Monoclinic SbGa3P2As2 from first principles

SbGa3P2As2 was modelled from InGa3P2As2 (Cm; itself made from Ga2PAs by substitution) by replacing In by Sb.

VASP relaxed the cell in r2SCAN, with PBE PAW potentials (P, Ga_d, As, Sb), a 450 eV cutoff, Gaussian smearing of 0.1 eV. A copy was also relaxed with PBEsol (VASP).

Computing times, on virtual CPUs of a shared Intel Xeon server
Method | k-points | One run
r2SCAN (VASP) | 10×10×5 | 3.7 min on 8 CPUs
PBEsol (VASP) | 10×10×5 | 2.7 min on 4 CPUs
r2SCAN+D3(BJ) (VASP) | 10×10×5 | 7.5 min on 4 CPUs
One run is the wall time to compute the 8-atom cell from scratch, at fixed geometry with those k-points, plus any analysis of its bands, orbitals and charges, which differs between methods.

The cell's proportions changed by 31% as it relaxed. The formation energy's elemental references include orthorhombic P. The density of states is a broadened average over interpolated bands, and can be 20% or more from the value at the Fermi level itself.

data_SbGa3P2As2
_symmetry_space_group_name_H-M 'Cm'
_symmetry_Int_Tables_number 8
_cell_length_a 14.316
_cell_length_b 3.933
_cell_length_c 6.901
_cell_angle_alpha 90
_cell_angle_beta 109.89
_cell_angle_gamma 90
loop_
_atom_site_label
_atom_site_fract_x
_atom_site_fract_y
_atom_site_fract_z
P1 0.5798 0 0.1418
P2 0.0631 0 0.6807
Ga1 0.002 0 0.9716
Ga2 0.7523 0 0.2733
Ga3 0.2427 0 0.7803
As1 0.303 0 0.4922
As2 0.8217 0 0.9811
Sb1 0.4854 0 0.429

Property | Method and value
Formation energy (eV/atom) | r2SCAN gives −0.179, PBEsol gives −0.104
Volume per atom (Å³) | r2SCAN gives 22.84, PBEsol gives 21.79
Density of states at E_F (states/eV per atom) | r2SCAN gives 0.05, PBEsol gives 0.08

It has no band gap in r2SCAN. The machine-learned potential MACE-MPA-0 has no result, as it relaxes the crystal to another structure.